Relaxed structures: Pt3Ni

Films of Pt3Ni with (111) faces were cut to different thicknesses. Each has the bulk's composition, and bare surfaces. The in-plane lattice was held at the bulk's, and all atoms relaxed.

The (111) surface of Pt3Ni (Pm-3m), 4.5 Å film, spin-polarized, not the ground state, relaxed in PBE (Quantum ESPRESSO):
8
Lattice="5.4777 0 0 -2.7388 4.7438 0 0 0 15.2379" pbc="T T F"
Pt 0 1.599 6.486
Pt -1.354 3.944 6.486
Pt 1.354 3.944 6.486
Ni 2.739 1.581 6.596
Ni 0 3.163 8.642
Pt 1.384 0.799 8.752
Pt 4.093 0.799 8.752
Pt 2.739 3.145 8.752

The (111) surface of Pt3Ni (Pm-3m), 6.7 Å film, spin-polarized, not the ground state, relaxed in PBE (Quantum ESPRESSO):
12
Lattice="5.4777 0 0 -2.7388 4.7438 0 0 0 17.4759" pbc="T T F"
Pt 0 1.603 6.499
Pt -1.35 3.942 6.499
Pt 1.35 3.942 6.499
Ni 2.739 1.581 6.563
Pt 1.369 0.791 8.738
Pt 4.108 0.791 8.738
Ni 0 3.163 8.738
Pt 2.739 3.163 8.738
Ni 0 0 10.913
Pt -1.35 2.383 10.977
Pt 1.35 2.383 10.977
Pt 0 4.722 10.977

The (111) surface of Pt3Ni (Pm-3m), 9.0 Å film, spin-polarized, not the ground state, relaxed in PBE (Quantum ESPRESSO):
16
Lattice="5.4777 0 0 -2.7388 4.7438 0 0 0 19.7138" pbc="T T F"
Pt 0 1.597 6.507
Pt -1.356 3.945 6.507
Pt 1.356 3.945 6.507
Ni 2.739 1.581 6.578
Ni 0 3.163 8.736
Pt 1.367 0.789 8.755
Pt 4.11 0.789 8.755
Pt 2.739 3.165 8.755
Ni 0 0 10.978
Pt -1.367 2.373 10.959
Pt 1.367 2.373 10.959
Pt 0 4.741 10.959
Ni 2.739 1.581 13.136
Pt 0 1.566 13.207
Pt -1.383 3.961 13.207
Pt 1.383 3.961 13.207
